Crystal record: Zn3Ga2 (P-3m1)

This crystal was modelled from Ag3Al2 (P-3m1) by replacing Al by Ga, then replacing Ag by Zn.

Method
PBEsol: plane-wave DFT (our DFT code), gave the structure
HSE06: hybrid DFT (our DFT code), relaxed for itself
HISS+SOC: hybrid DFT (our DFT code), relaxed for itself
PET-OMat-S: machine-learned potential, relaxed for itself

Computing times, on virtual CPUs of a shared AMD EPYC server
Method | k-points | One run
PBEsol (our DFT code) | 9×9×6 | 23 s on 1 CPU
r2SCAN (GPAW) | 9×9×6 | not given
MS-B86bl (VASP) | 9×9×6 | not given
HSE06 (our DFT code) | 7×7×5 | 40 s on 2 CPUs
HISS+SOC (our DFT code) | 7×7×5 | 86 s on 8 CPUs
RPA@r2SCAN (VASP) | n/a | not given
PET-OMat-S | n/a | under 1 s on 1 CPU
One run is the wall time to compute the 5-atom cell from scratch, at fixed geometry with those k-points, plus any analysis of its bands, orbitals and charges, which differs between methods. The RPA's time for a cell covers about twenty starts of its program, on the primitive cell and several k-meshes, which count as one run.

A machine-learned potential finds that this structure, once disturbed, distorts and gains at least 55 meV per atom. PBEsol: This metal's shear constants change too much with the k-mesh or smearing to give. HSE06 tends to make a metal's bands too wide and its moments too large, so a GGA is often nearer to measurement. HISS+SOC tends to make a metal's bands too wide and its moments too large, so a GGA is often nearer to measurement. HISS is a doubly range-separated hybrid on PBE, with exact exchange only at middle range. The density of states is a broadened average over interpolated bands, and can be 20% or more from the value at the Fermi level itself.

Structure
data_Zn3Ga2
_symmetry_space_group_name_H-M 'P-3m1'
_symmetry_Int_Tables_number 164
_cell_length_a 4.102
_cell_length_b 4.102
_cell_length_c 5.873
_cell_angle_alpha 90
_cell_angle_beta 90
_cell_angle_gamma 120
loop_
_atom_site_label
_atom_site_fract_x
_atom_site_fract_y
_atom_site_fract_z
Ga1 0.6667 0.3333 0.1828
Zn1 0 0 0
Zn2 0.3333 0.6667 0.3759

Properties
Property | PBEsol | HSE06 | HISS+SOC | PET-OMat-S
Formation energy (eV/atom) | 0.134 | 0.139 | n/a | 0.100
Volume per atom (Å³) | 17.12 | 18.19 | 17.81 | 18.65
Density of states at E_F (states/eV per atom) | 0.32 | 0.25 | 0.24 | n/a
Highest phonon at Γ (cm⁻¹) | 183 | 175 | 181 | 159

It has no band gap in PBEsol. It has none in HSE06 or HISS+SOC either.

Stability
At 0 K, PET-OMat-S finds almost no stiffness against one strain. In PBEsol it is unstable against its elements. The RPA's numerical error is about 5 meV per atom in a crystal with a clear gap and 15 in one without, or at times three times that, so it doesn't resolve smaller differences. In RPA@r2SCAN (VASP), at the PBEsol geometry and so with some strain energy, this crystal's formation energy from the elements is 0.139 eV/atom.